Relaxed structures: Li2SnWO6

One point defect at a time was put into Li2SnWO6: W vacancy; Li interstitial. The perfect cell has 40 atoms. Its lattice was held, and the atoms relaxed.

Li2SnWO6 (R3), relaxed in PBEsol (VASP):
{"group": "R3", "cell": {"a": 5.139, "c": 13.7}, "sites": [["Li", "3a", 0, 0, 0.2827], ["Li", "3a", 0, 0, 0.7782], ["O", "9b", 0.0042, 0.6298, 0.2347], ["O", "9b", 0.0459, 0.3587, 0.0731], ["Sn", "3a", 0, 0, 0.9972], ["W", "3a", 0, 0, 0.4948]]}

A neutral W vacancy in Li2SnWO6 (R3), 40-atom cell, spin-polarized, relaxed in PBEsol (VASP):
{"group": "R3", "cell": {"a": 10.278, "c": 13.7}, "sites": [["Li", "3a", 0, 0, 0.2174], ["Li", "3a", 0, 0, 0.6895], ["Li", "9b", 0.0054, 0.5088, 0.7176], ["Li", "9b", 0.0063, 0.5074, 0.2133], ["O", "9b", 0.0058, 0.8432, 0.6119], ["O", "9b", 0.007, 0.1873, 0.764], ["O", "9b", 0.0106, 0.1896, 0.4379], ["O", "9b", 0.0133, 0.3433, 0.9173], ["O", "9b", 0.0169, 0.667, 0.436], ["O", "9b", 0.0275, 0.8436, 0.9288], ["O", "9b", 0.1664, 0.687, 0.9318], ["O", "9b", 0.1676, 0.0232, 0.0968], ["Sn", "3a", 0, 0, 0.9995], ["Sn", "9b", 0.0054, 0.5006, 0.0024], ["W", "9b", 0.1668, 0.3337, 0.8364]]}

A neutral Li interstitial in Li2SnWO6 (R3), 40-atom cell, relaxed in PBEsol (VASP):
{"group": "R3", "cell": {"a": 10.278, "c": 13.7}, "sites": [["Li", "3a", 0, 0, 0.233], ["Li", "3a", 0, 0, 0.6866], ["Li", "3a", 0, 0, 0.8364], ["Li", "9b", 0.0017, 0.4994, 0.2218], ["Li", "9b", 0.1657, 0.3347, 0.0575], ["O", "9b", 0.0025, 0.1878, 0.2693], ["O", "9b", 0.0039, 0.6832, 0.2695], ["O", "9b", 0.0148, 0.1586, 0.9355], ["O", "9b", 0.0229, 0.3454, 0.4292], ["O", "9b", 0.0229, 0.8386, 0.4288], ["O", "9b", 0.1547, 0.1482, 0.1008], ["O", "9b", 0.1671, 0.0198, 0.5977], ["O", "9b", 0.1687, 0.6794, 0.4306], ["Sn", "3a", 0, 0, 0.4972], ["Sn", "9b", 0.003, 0.5024, 0.5086], ["W", "3a", 0, 0, 0.0205], ["W", "9b", 0.1675, 0.3373, 0.341]]}
